Relaxed structures: Ta4Nb4SiCN4

In Ta4Nb4SiCN4, every Nb atom was replaced by Zr or W. Each began in the structure of Ta4Nb4SiCN4, and the atoms and the lattice relaxed within its symmetry.

Ta4W4SiCN4 (C222), held on the lattice of Ta4Nb4SiCN4, relaxed in PBEsol (VASP):
{"group": "C222", "cell": {"a": 6.307, "b": 8.854, "c": 6.408}, "sites": [["C", "2d", 0, 0, 0.5], ["N", "2a", 0, 0, 0], ["N", "2c", 0, 0.5, 0.5], ["N", "4k", 0.25, 0.25, 0.7458], ["Si", "2b", 0, 0.5, 0], ["Ta", "4g", 0, 0.2262, 0], ["Ta", "4h", 0, 0.2496, 0.5], ["W", "8l", 0.2445, 0.0154, 0.2796]]}
